Relaxed structures: Sc6Ru4FeCo

A uniaxial stress strained Sc6Ru4FeCo along [100]. Positive strain is tensile. The atoms and the rest of the lattice relaxed, so that the only stress is the imposed one.

Sc6Ru4FeCo (P4/mmm), spin-polarized, unstable to distortion according to a learned potential, relaxed in PBEsol:
{"group": "P4/mmm", "cell": {"a": 3.148, "c": 18.849}, "sites": [["Co", "1d", 0.5, 0.5, 0.5], ["Fe", "1c", 0.5, 0.5, 0], ["Ru", "2h", 0.5, 0.5, 0.1649], ["Ru", "2h", 0.5, 0.5, 0.336], ["Sc", "2g", 0, 0, 0.0835], ["Sc", "2g", 0, 0, 0.2511], ["Sc", "2g", 0, 0, 0.4189]]}

Sc6Ru4FeCo (P4/mmm), spin-polarized, unstable to distortion according to a learned potential, relaxed in r2SCAN (doubtful):
{"group": "P4/mmm", "cell": {"a": 3.193, "c": 19.253}, "sites": [["Co", "1d", 0.5, 0.5, 0.5], ["Fe", "1c", 0.5, 0.5, 0], ["Ru", "2h", 0.5, 0.5, 0.1687], ["Ru", "2h", 0.5, 0.5, 0.3376], ["Sc", "2g", 0, 0, 0.0911], ["Sc", "2g", 0, 0, 0.2546], ["Sc", "2g", 0, 0, 0.4192]]}

Sc6Ru4FeCo (P4/mmm), spin-polarized, unstable to distortion according to a learned potential, relaxed in HSE06 (doubtful):
{"group": "P4/mmm", "cell": {"a": 3.244, "c": 18.897}, "sites": [["Co", "1d", 0.5, 0.5, 0.5], ["Fe", "1c", 0.5, 0.5, 0], ["Ru", "2h", 0.5, 0.5, 0.1621], ["Ru", "2h", 0.5, 0.5, 0.3335], ["Sc", "2g", 0, 0, 0.0872], ["Sc", "2g", 0, 0, 0.2503], ["Sc", "2g", 0, 0, 0.4155]]}

Sc6Ru4FeCo (P4/mmm), +1% uniaxial strain along [100], spin-polarized, relaxed in PBEsol:
{"group": "Pmmm", "cell": {"a": 3.14, "b": 3.18, "c": 18.798}, "sites": [["Co", "1f", 0.5, 0.5, 0], ["Fe", "1h", 0.5, 0.5, 0.5], ["Ru", "2t", 0.5, 0.5, 0.164], ["Ru", "2t", 0.5, 0.5, 0.3353], ["Sc", "2q", 0, 0, 0.0812], ["Sc", "2q", 0, 0, 0.2489], ["Sc", "2q", 0, 0, 0.4164]]}

Sc6Ru4FeCo (P4/mmm), +1% uniaxial strain along [100], spin-polarized, relaxed in r2SCAN (doubtful):
{"group": "Pmmm", "cell": {"a": 3.178, "b": 3.225, "c": 19.212}, "sites": [["Co", "1f", 0.5, 0.5, 0], ["Fe", "1h", 0.5, 0.5, 0.5], ["Ru", "2t", 0.5, 0.5, 0.1625], ["Ru", "2t", 0.5, 0.5, 0.3316], ["Sc", "2q", 0, 0, 0.081], ["Sc", "2q", 0, 0, 0.2456], ["Sc", "2q", 0, 0, 0.4091]]}

Sc6Ru4FeCo (P4/mmm), +2% uniaxial strain along [100], spin-polarized, relaxed in PBEsol:
{"group": "Pmmm", "cell": {"a": 3.132, "b": 3.211, "c": 18.741}, "sites": [["Co", "1f", 0.5, 0.5, 0], ["Fe", "1h", 0.5, 0.5, 0.5], ["Ru", "2t", 0.5, 0.5, 0.164], ["Ru", "2t", 0.5, 0.5, 0.3355], ["Sc", "2q", 0, 0, 0.0813], ["Sc", "2q", 0, 0, 0.2489], ["Sc", "2q", 0, 0, 0.4164]]}

Sc6Ru4FeCo (P4/mmm), +2% uniaxial strain along [100], spin-polarized, relaxed in r2SCAN (doubtful):
{"group": "Pmmm", "cell": {"a": 3.212, "b": 3.257, "c": 18.818}, "sites": [["Co", "1f", 0.5, 0.5, 0], ["Fe", "1h", 0.5, 0.5, 0.5], ["Ru", "2t", 0.5, 0.5, 0.1652], ["Ru", "2t", 0.5, 0.5, 0.338], ["Sc", "2q", 0, 0, 0.0823], ["Sc", "2q", 0, 0, 0.2491], ["Sc", "2q", 0, 0, 0.4145]]}

Sc6Ru4FeCo (P4/mmm), +2% uniaxial strain along [100], spin-polarized, relaxed in HSE06 (doubtful):
{"group": "Pmmm", "cell": {"a": 3.227, "b": 3.309, "c": 18.805}, "sites": [["Co", "1f", 0.5, 0.5, 0], ["Fe", "1h", 0.5, 0.5, 0.5], ["Ru", "2t", 0.5, 0.5, 0.1666], ["Ru", "2t", 0.5, 0.5, 0.3385], ["Sc", "2q", 0, 0, 0.0849], ["Sc", "2q", 0, 0, 0.25], ["Sc", "2q", 0, 0, 0.413]]}

Sc6Ru4FeCo (P4/mmm), +3% uniaxial strain along [100], spin-polarized, relaxed in PBEsol:
{"group": "Pmmm", "cell": {"a": 3.124, "b": 3.243, "c": 18.685}, "sites": [["Co", "1f", 0.5, 0.5, 0], ["Fe", "1h", 0.5, 0.5, 0.5], ["Ru", "2t", 0.5, 0.5, 0.164], ["Ru", "2t", 0.5, 0.5, 0.3357], ["Sc", "2q", 0, 0, 0.0813], ["Sc", "2q", 0, 0, 0.2489], ["Sc", "2q", 0, 0, 0.4163]]}

Sc6Ru4FeCo (P4/mmm), +3% uniaxial strain along [100], spin-polarized, relaxed in HSE06 (doubtful):
{"group": "Pmmm", "cell": {"a": 3.219, "b": 3.341, "c": 18.767}, "sites": [["Co", "1f", 0.5, 0.5, 0], ["Fe", "1h", 0.5, 0.5, 0.5], ["Ru", "2t", 0.5, 0.5, 0.1666], ["Ru", "2t", 0.5, 0.5, 0.3389], ["Sc", "2q", 0, 0, 0.0851], ["Sc", "2q", 0, 0, 0.25], ["Sc", "2q", 0, 0, 0.4132]]}

Sc6Ru4FeCo (P4/mmm), +3% uniaxial strain along [100], other dimensions held, spin-polarized, relaxed in PBEsol:
{"group": "Pmmm", "cell": {"a": 3.148, "b": 3.243, "c": 18.85}, "sites": [["Co", "1f", 0.5, 0.5, 0], ["Fe", "1h", 0.5, 0.5, 0.5], ["Ru", "2t", 0.5, 0.5, 0.1639], ["Ru", "2t", 0.5, 0.5, 0.3354], ["Sc", "2q", 0, 0, 0.0814], ["Sc", "2q", 0, 0, 0.2486], ["Sc", "2q", 0, 0, 0.4156]]}

Sc6Ru4FeCo (P4/mmm), +3% uniaxial strain along [100], other dimensions held, spin-polarized, relaxed in r2SCAN (doubtful):
{"group": "Pmmm", "cell": {"a": 3.193, "b": 3.289, "c": 19.253}, "sites": [["Co", "1f", 0.5, 0.5, 0], ["Fe", "1h", 0.5, 0.5, 0.5], ["Ru", "2t", 0.5, 0.5, 0.1626], ["Ru", "2t", 0.5, 0.5, 0.3317], ["Sc", "2q", 0, 0, 0.0814], ["Sc", "2q", 0, 0, 0.2455], ["Sc", "2q", 0, 0, 0.4084]]}

Sc6Ru4FeCo (P4/mmm), +3% uniaxial strain along [100], other dimensions held, spin-polarized, relaxed in HSE06 (doubtful):
{"group": "Pmmm", "cell": {"a": 3.244, "b": 3.341, "c": 18.898}, "sites": [["Co", "1f", 0.5, 0.5, 0], ["Fe", "1h", 0.5, 0.5, 0.5], ["Ru", "2t", 0.5, 0.5, 0.1667], ["Ru", "2t", 0.5, 0.5, 0.3388], ["Sc", "2q", 0, 0, 0.0854], ["Sc", "2q", 0, 0, 0.25], ["Sc", "2q", 0, 0, 0.4127]]}
